Computed properties of CeSn (Fm-3m)

CeSn was derived from CeSb (Fm-3m) by replacing Sb by Bi, then replacing Bi by Sn.

PBEsol: plane-wave DFT (GPAW), gave the structure
PET-OMat-S: machine-learned potential, relaxed for itself
rSCAN: meta-GGA DFT (VASP), relaxed for itself
RPBE: plane-wave DFT (VASP), relaxed for itself

Computing times, on virtual CPUs of a shared server
Method | k-points | One run
PBEsol (GPAW) | 11×11×11 | 40 s on 2 CPUs
RPBE (VASP) | 11×11×11 | not given
rSCAN (VASP) | 11×11×11 | not given
HSE06+D3(BJ) (VASP) | 6×6×6 | not given
PET-OMat-S | n/a | under 1 s on 1 CPU
One run is the wall time to compute the 2-atom cell from scratch, at fixed geometry with those k-points, plus any analysis of its bands, orbitals and charges, which differs between methods.

Property | PBEsol | PET-OMat-S | rSCAN | RPBE
Formation energy (eV/atom) | −0.420 | −0.465 | n/a | −0.458
Volume per atom (Å³) | 30.64 | 32.89 | 31.98 | 32.97
Bulk modulus (GPa) | 59 | 36 | n/a | 47
Shear modulus (GPa) | 21 | 16 | n/a | 17
Highest TO phonon at Γ (cm⁻¹) | 132 | 118 | n/a | 122

It has no band gap in PBEsol.

At 0 K, PBEsol finds no imaginary vibration at the zone centre.

The crystal is cubic (Fm-3m). Its primitive cell in extended XYZ format, in Å:
2
Lattice="0 3.1291 3.1291 3.1291 0 3.1291 3.1291 3.1291 0" pbc="T T T"
Sn 3.129 3.129 3.129
Ce 0 0 0